Relaxed structures: Sc3NiAu2

The amount of Pt in Sc3NiAu2 was varied, by putting it in place of one Au atom (site 3 of 3) in cells of 36 and 12 atoms. In each cell the atoms and the lattice relaxed.

Sc3NiAu2 (P-3m1), relaxed in rVV10 (Quantum ESPRESSO):
{"group": "P-3m1", "cell": {"a": 4.722, "c": 11.648}, "sites": [["Au", "1a", 0, 0, 0], ["Au", "1b", 0, 0, 0.5], ["Au", "2d", "1/3", "2/3", 0.3237], ["Ni", "2d", "1/3", "2/3", 0.8281], ["Sc", "2c", 0, 0, 0.2423], ["Sc", "2d", "1/3", "2/3", 0.081], ["Sc", "2d", "1/3", "2/3", 0.5911]]}

Sc3NiAu2 (P-3m1), relaxed in HSE06 (our DFT code):
{"group": "P-3m1", "cell": {"a": 4.69, "c": 11.588}, "sites": [["Au", "1a", 0, 0, 0], ["Au", "1b", 0, 0, 0.5], ["Au", "2d", "1/3", "2/3", 0.3231], ["Ni", "2d", "1/3", "2/3", 0.8252], ["Sc", "2c", 0, 0, 0.2429], ["Sc", "2d", "1/3", "2/3", 0.0815], ["Sc", "2d", "1/3", "2/3", 0.5905]]}

Sc3NiAu2 (P-3m1), relaxed in HISS (our DFT code):
{"group": "P-3m1", "cell": {"a": 4.689, "c": 11.567}, "sites": [["Au", "1a", 0, 0, 0], ["Au", "1b", 0, 0, 0.5], ["Au", "2d", "1/3", "2/3", 0.323], ["Ni", "2d", "1/3", "2/3", 0.825], ["Sc", "2c", 0, 0, 0.2429], ["Sc", "2d", "1/3", "2/3", 0.0814], ["Sc", "2d", "1/3", "2/3", 0.5905]]}

Pt substituting for Au (site 3 of 3) in Sc3NiAu2 (P-3m1), 8.33% Pt, relaxed in r2SCAN (our DFT code):
{"group": "P31m", "cell": {"a": 8.085, "c": 11.554}, "sites": [["Au", "2b", "1/3", "2/3", 0.3212], ["Au", "3c", 0, 0.333, 0.001], ["Au", "3c", 0, 0.3357, 0.4998], ["Au", "3c", 0, 0.669, 0.6794], ["Ni", "1a", 0, 0, 0.8225], ["Ni", "2b", "1/3", "2/3", 0.8239], ["Ni", "3c", 0, 0.6677, 0.1744], ["Pt", "1a", 0, 0, 0.3217], ["Sc", "1a", 0, 0, 0.0851], ["Sc", "1a", 0, 0, 0.587], ["Sc", "2b", "1/3", "2/3", 0.0816], ["Sc", "2b", "1/3", "2/3", 0.5899], ["Sc", "3c", 0, 0.3289, 0.2441], ["Sc", "3c", 0, 0.334, 0.7574], ["Sc", "3c", 0, 0.6676, 0.9196], ["Sc", "3c", 0, 0.6716, 0.4078]]}

Pt substituting for Au (site 3 of 3) in Sc3NiAu2 (P-3m1), 8.33% Pt, relaxed in PBEsol (our DFT code):
{"group": "P31m", "cell": {"a": 8.024, "c": 11.45}, "sites": [["Au", "2b", "1/3", "2/3", 0.676], ["Au", "3c", 0, 0.3306, 0.3229], ["Au", "3c", 0, 0.6627, 0.4997], ["Au", "3c", 0, 0.6658, 0.9988], ["Ni", "1a", 0, 0, 0.1782], ["Ni", "2b", "1/3", "2/3", 0.1736], ["Ni", "3c", 0, 0.3323, 0.8273], ["Pt", "1a", 0, 0, 0.6781], ["Sc", "1a", 0, 0, 0.4138], ["Sc", "1a", 0, 0, 0.9155], ["Sc", "2b", "1/3", "2/3", 0.4095], ["Sc", "2b", "1/3", "2/3", 0.9176], ["Sc", "3c", 0, 0.3276, 0.5924], ["Sc", "3c", 0, 0.3319, 0.0809], ["Sc", "3c", 0, 0.6659, 0.2425], ["Sc", "3c", 0, 0.6709, 0.7558]]}

Pt substituting for Au (site 3 of 3) in Sc3NiAu2 (P-3m1), 8.33% Pt, relaxed in HSE06 (our DFT code):
{"group": "P31m", "cell": {"a": 8.115, "c": 11.554}, "sites": [["Au", "2b", "1/3", "2/3", 0.3221], ["Au", "3c", 0, 0.331, 0.0015], ["Au", "3c", 0, 0.3335, 0.4999], ["Au", "3c", 0, 0.6695, 0.678], ["Ni", "1a", 0, 0, 0.8237], ["Ni", "2b", "1/3", "2/3", 0.8216], ["Ni", "3c", 0, 0.6715, 0.1743], ["Pt", "1a", 0, 0, 0.3248], ["Sc", "1a", 0, 0, 0.0866], ["Sc", "1a", 0, 0, 0.5872], ["Sc", "2b", "1/3", "2/3", 0.0818], ["Sc", "2b", "1/3", "2/3", 0.5898], ["Sc", "3c", 0, 0.3284, 0.2446], ["Sc", "3c", 0, 0.334, 0.7572], ["Sc", "3c", 0, 0.6667, 0.9191], ["Sc", "3c", 0, 0.671, 0.4077]]}

Pt substituting for Au (site 3 of 3) in Sc3NiAu2 (P-3m1), 8.33% Pt, relaxed in HISS (our DFT code):
{"group": "P31m", "cell": {"a": 8.107, "c": 11.553}, "sites": [["Au", "2b", "1/3", "2/3", 0.6815], ["Au", "3c", 0, 0.3303, 0.3223], ["Au", "3c", 0, 0.6726, 0.4989], ["Au", "3c", 0, 0.6745, 0.9964], ["Ni", "1a", 0, 0, 0.1691], ["Ni", "2b", "1/3", "2/3", 0.1863], ["Ni", "3c", 0, 0.3225, 0.8262], ["Pt", "1a", 0, 0, 0.6707], ["Sc", "1a", 0, 0, 0.4109], ["Sc", "1a", 0, 0, 0.9115], ["Sc", "2b", "1/3", "2/3", 0.4114], ["Sc", "2b", "1/3", "2/3", 0.9197], ["Sc", "3c", 0, 0.3312, 0.5922], ["Sc", "3c", 0, 0.3354, 0.081], ["Sc", "3c", 0, 0.6657, 0.2418], ["Sc", "3c", 0, 0.6722, 0.7545]]}

Pt substituting for Au (site 3 of 3) in Sc3NiAu2 (P-3m1), 25% Pt, relaxed in r2SCAN (our DFT code):
12
Lattice="4.6492 0 0 -2.3246 4.0264 0 0 0 11.5203" pbc="T T T"
Au 0 0 0.007
Sc 0 2.684 1.005
Ni 2.325 1.342 2
Sc 0 0 2.831
Pt 0 2.684 3.724
Sc 2.325 1.342 4.662
Au 0 0 5.734
Sc 0 2.684 6.747
Au 2.325 1.342 7.838
Sc 0 0 8.713
Ni 0 2.684 9.495
Sc 2.325 1.342 10.605

Pt substituting for Au (site 3 of 3) in Sc3NiAu2 (P-3m1), 25% Pt, relaxed in PBEsol (our DFT code):
12
Lattice="4.6137 0 0 -2.3068 3.9956 0 0 0 11.4237" pbc="T T T"
Au 0 0 0.019
Sc 0 2.664 0.997
Ni 2.307 1.332 1.96
Sc 0 0 2.813
Pt 0 2.664 3.708
Sc 2.307 1.332 4.622
Au 0 0 5.702
Sc 0 2.664 6.691
Au 2.307 1.332 7.739
Sc 0 0 8.649
Ni 0 2.664 9.422
Sc 2.307 1.332 10.508

Pt substituting for Au (site 3 of 3) in Sc3NiAu2 (P-3m1), 25% Pt, relaxed in rVV10 (Quantum ESPRESSO):
12
Lattice="4.6897 0 0 -2.3448 4.0614 0 0 0 11.6246" pbc="T T T"
Au 0 0 0.026
Sc 0 2.708 1.014
Ni 2.345 1.354 1.975
Sc 0 0 2.864
Pt 0 2.708 3.768
Sc 2.345 1.354 4.692
Au 0 0 5.818
Sc 0 2.708 6.812
Au 2.345 1.354 7.864
Sc 0 0 8.809
Ni 0 2.708 9.603
Sc 2.345 1.354 10.69

Pt substituting for Au (site 3 of 3) in Sc3NiAu2 (P-3m1), 25% Pt, relaxed in HSE06 (our DFT code):
12
Lattice="4.6653 0 0 -2.3326 4.0402 0 0 0 11.5127" pbc="T T T"
Au 0 0 0.014
Sc 0 2.693 1.012
Ni 2.333 1.347 2
Sc 0 0 2.837
Pt 0 2.693 3.735
Sc 2.333 1.347 4.658
Au 0 0 5.731
Sc 0 2.693 6.741
Au 2.333 1.347 7.814
Sc 0 0 8.706
Ni 0 2.693 9.481
Sc 2.333 1.347 10.592

Pt substituting for Au (site 3 of 3) in Sc3NiAu2 (P-3m1), 25% Pt, relaxed in HISS (our DFT code):
12
Lattice="4.6573 0 0 -2.3287 4.0334 0 0 0 11.5287" pbc="T T T"
Sc 0 2.689 1.019
Ni 2.329 1.344 2.043
Sc 0 0 2.828
Pt 0 2.689 3.749
Sc 2.329 1.344 4.667
Au 0 0 5.698
Sc 0 2.689 6.75
Au 2.329 1.344 7.846
Sc 0 0 8.707
Ni 0 2.689 9.502
Sc 2.329 1.344 10.61
Au 0 0 11.519
